Relaxed structures: Ti2GeO6

Films of Ti2GeO6 were cut with (001), (010) or (110) faces. Each has the bulk's composition, and bare surfaces. Indices refer to the conventional cell of the ordered crystal (C2/c). The in-plane lattice was held at the bulk's, and all atoms relaxed.

The (001) surface of Ti2GeO6 (C2/c), 10.1 Å film, relaxed in PBEsol:
36
Lattice="8.4275 0.0036 0 -0.5194 8.4115 0 0 0 22.908" pbc="T T F"
O 3.487 5.171 6.254
O 7.031 0.765 7.095
Ti 4.725 5.022 7.272
O 1.57 1.08 7.663
O 5.298 6.611 7.992
Ti 0.06 1.285 8.227
Ge 5.65 8.271 8.304
O 4.568 3.555 8.378
O 8.173 3.003 8.936
O 4.894 0.702 9.144
O 7.175 8.227 9.424
Ti 4.537 2.401 9.727
Ge 7.516 3.568 10.431
O 7.276 5.316 10.427
O 3.01 2.654 10.722
O 5.948 2.85 10.774
Ti 7.616 7.032 10.821
O 0.937 7.121 11.217
O 0.245 3.101 11.691
Ti 1.993 3.193 12.087
O 3.661 7.375 12.134
O 6.599 7.571 12.186
O 2.333 4.909 12.481
Ge 2.093 6.657 12.477
Ti 5.072 7.824 13.181
O 2.434 1.998 13.484
O 5.234 1.112 13.765
O 1.436 7.222 13.972
O 5.041 6.67 14.53
Ge 3.959 1.954 14.604
Ti 1.641 0.525 14.681
O 4.311 3.614 14.916
O 0.131 0.73 15.245
Ti 4.884 5.203 15.636
O 3.097 1.048 15.813
O 6.122 5.054 16.654

The (010) surface of Ti2GeO6 (C2/c), 12.3 Å film, relaxed in PBEsol:
36
Lattice="9.9159 0.0137 0 0.0076 5.892 0 0 0 25.081" pbc="T T F"
O 7.532 4.304 7.028
O 2.395 4.548 7.028
Ti 2.437 3.034 7.633
Ti 7.49 5.818 7.633
O 5.859 0.394 8.309
O 4.06 2.565 8.309
O 8.992 0.426 8.512
O 0.927 2.533 8.512
Ge 4.96 1.48 9.337
Ge 0.002 1.473 9.541
O 3.919 0.527 10.368
O 6.001 2.432 10.368
O 1.019 0.502 10.578
O 8.901 2.458 10.578
Ti 2.547 0.378 11.52
Ti 7.373 2.581 11.52
O 7.302 4.18 12.377
O 2.625 4.672 12.377
O 7.298 1.234 12.704
O 2.621 1.726 12.704
Ti 2.551 3.324 13.561
Ti 7.377 5.528 13.561
O 1.023 3.448 14.503
O 8.904 5.404 14.503
O 3.922 3.473 14.713
O 6.005 5.378 14.713
Ge 0.006 4.419 15.54
Ge 4.964 4.426 15.744
O 8.996 3.373 16.569
O 0.931 5.479 16.569
O 5.863 3.34 16.772
O 4.064 5.511 16.772
Ti 2.434 0.088 17.448
Ti 7.486 2.872 17.448
O 7.528 1.358 18.053
O 2.392 1.602 18.053

The (110) surface of Ti2GeO6 (C2/c), 7.7 Å film, relaxed in PBEsol:
18
Lattice="5.892 -0.0051 0 -2.9524 7.8934 0 0 0 19.7174" pbc="T T F"
O 1.047 0.878 7.365
O -1.164 3.117 7.78
O 3.32 5.881 7.857
O 1.743 3.418 8.077
Ti 0.337 2.308 8.382
Ti 3.349 4.13 8.412
Ge -2.054 7.426 8.47
O 5.673 0.54 9.462
O -0.665 7.102 9.519
O 3.601 4.109 10.198
O 0.216 2.779 10.255
Ge -0.902 3.791 11.247
Ti -0.34 1.015 11.335
Ti -0.413 7.081 11.306
O 1.193 7.793 11.64
O 1.16 0.206 11.937
O -0.384 5.331 11.86
O 4.842 2.44 12.352
